Orthorhombic NaCoZrF7 from first principles

The starting structure is that of TlCdZrF7 (Cmcm), with Cd replaced by Co, and Tl replaced by Na.

Method
VASP relaxed the atoms and the lattice in PBE+U, with PBE PAW potentials (F, Na_pv, Co, Zr_sv), a 520 eV cutoff, Gaussian smearing of 0.05 eV, U = 3.32 eV on Co d and 4×4×3 k-points along the computed cell's own vectors. r2SCAN was run once at that geometry, with no U, from the same starting spins. The spins are collinear and spin–orbit coupling is left out, so no moment has an orbital part. An atom's moment is the part within a sphere round it, so the atoms' moments needn't add up to the cell's. In a test, such moments on V to Ni lay typically 0.2 to 0.4 μB from measured ordered moments. In a test, a search of spin orders like the one below ended with antiparallel spins for three in four known antiferromagnets, and with parallel ones for seven in eight ferromagnets.

Computing times, on virtual CPUs of a shared server
Method | k-points | Work | Runs | Total CPU time
PBE+U (VASP) | 4×4×3 | 1 cell of 20 atoms, relaxed | 3 | 58 min
r2SCAN (VASP) | 4×4×3 | 1 cell of 20 atoms, fixed geometry | 1 | 55 min
A total includes any relaxation, mostly from another method's geometry, and further runs for band edges, spin states, other properties or references, whose cells and meshes can differ.

A machine-learned potential finds that the relaxed structure, once disturbed, distorts and gains about 20 meV per atom or more. The PBE+U formation energy is against the pure elements, each relaxed by the same method but with no U on Co. It includes the fitted corrections of Wang et al. (2021) that the Materials Project uses: −0.462 eV for each F and −1.638 eV for each Co. In a test on known compounds, such values lay typically 0.05 eV per atom from measured enthalpies, and over 0.18 in one case of ten. It doesn't show whether the crystal is stable against other compounds.

Structure
The crystal is orthorhombic (Cmcm). Its 20-atom cell in JSON:
{"lattice_angstrom": [[3.3133, -5.247, 0.0], [3.3133, 5.247, 0.0], [0.0, 0.0, 8.1335]], "species": ["F", "F", "F", "F", "F", "F", "F", "F", "F", "F", "F", "F", "F", "F", "Na", "Na", "Co", "Co", "Zr", "Zr"], "fractional": [[0.7953, 0.2047, 0.4974], [0.829, 0.5529, 0.75], [0.4471, 0.171, 0.75], [0.171, 0.4471, 0.25], [0.7953, 0.2047, 0.0026], [0.2047, 0.7953, 0.5026], [0.8297, 0.5408, 0.25], [0.4592, 0.1703, 0.25], [0.5529, 0.829, 0.25], [0.5408, 0.8297, 0.75], [0.2047, 0.7953, 0.9974], [0.1703, 0.4592, 0.75], [0.9978, 0.0022, 0.75], [0.0022, 0.9978, 0.25], [0.5, 0.5, 0.5], [0.5, 0.5, 0.0], [0.8027, 0.1973, 0.75], [0.1973, 0.8027, 0.25], [0.192, 0.808, 0.75], [0.808, 0.192, 0.25]]}

Spin moments in μB, in the same order of atoms:
PBE+U: 0.02 0.03 0.03 0.03 0.02 0.02 0.02 0.02 0.03 0.02 0.02 0.02 0.03 0.03 0.00 0.00 2.80 2.80 0.02 0.02
r2SCAN: 0.02 0.03 0.03 0.03 0.02 0.02 0.03 0.03 0.03 0.03 0.02 0.03 0.03 0.03 0.00 0.00 2.76 2.76 0.02 0.02

Results
Property | Method and value
Net spin moment of the 20-atom cell | PBE+U gives 6.00 μB, r2SCAN gives 6.00 μB
Formation energy | PBE+U gives −3.332 eV/atom
Volume | PBE+U gives 14.14 Å³ per atom

In PBE+U the state given has parallel spins, and a gap at the computed k-points. Its spins started with sizes of 4 μB on Co. The crystal was first relaxed from a start with parallel spins, and one other pattern of signs was then tried at that geometry. The first state is the one given. The other had antiparallel spins that cancel, and lay within 1 meV per atom of Co of it, above or below. So small a difference leaves the true order open. The relaxation kept the symmetry of the atoms and their starting spins. Any distortions of under 0.02 Å were then averaged out.